Computed properties of Ta2SeS (P-6m2)

Ta2SeS was built from V2SeS (P-6m2; itself made from VSe by substitution) by replacing V by Ta.

PBEsol: plane-wave DFT (VASP), gave the structure
PET-MAD-S 1.6: machine-learned potential, relaxed for itself

Computing times, on virtual CPUs of a shared Intel Xeon (Granite Rapids) server
Method | k-points | One run
PBEsol (VASP) | 13×13×6 | not given
r2SCAN+D3(BJ)-ATM (our DFT code) | 13×13×6 | 34 s on 1 CPU
PET-MAD-S 1.6 | n/a | under 1 s on 1 CPU
One run is the wall time to compute the 4-atom cell from scratch, at fixed geometry with those k-points, plus any analysis of its bands, orbitals and charges, which differs between methods.

A machine-learned potential finds that this structure, once disturbed, distorts and gains at least 61 meV per atom. The density of states is a broadened average over interpolated bands, and can be 20% or more from the value at the Fermi level itself. The formation energy's elemental references include the S8 molecule. The Fermi velocity is from interpolated bands, which at times puts it 10 to 20% too low.

Property | Method and value
Formation energy (eV/atom) | PBEsol gives −0.611, PET-MAD-S 1.6 gives −0.555
Volume per atom (Å³) | PBEsol gives 16.06, PET-MAD-S 1.6 gives 16.23
Bulk modulus (GPa) | PET-MAD-S 1.6 gives 154
Density of states at E_F (states/eV per atom) | PBEsol gives 0.65
Highest phonon at Γ (cm⁻¹) | PET-MAD-S 1.6 gives 308
Mean Fermi velocity (10⁵ m/s) | PBEsol gives 5.2

It has no band gap in PBEsol, and the states at the Fermi level are mainly Ta d.

At 0 K, PBEsol in our DFT code finds no imaginary vibration at the zone centre, though PET-MAD-S 1.6 finds it unstable, with imaginary vibration in a supercell of 16 atoms (down to 90i cm⁻¹).

The crystal is hexagonal (P-6m2). Its primitive cell in POSCAR format:
Ta2SeS
1.0
3.2801 0 0
-1.64 2.8406 0
0 0 6.894
S Ta Se
1 2 1
Direct
0.6667 0.3333 0.5
0 0 0.2691
0 0 0.7309
0.3333 0.6667 0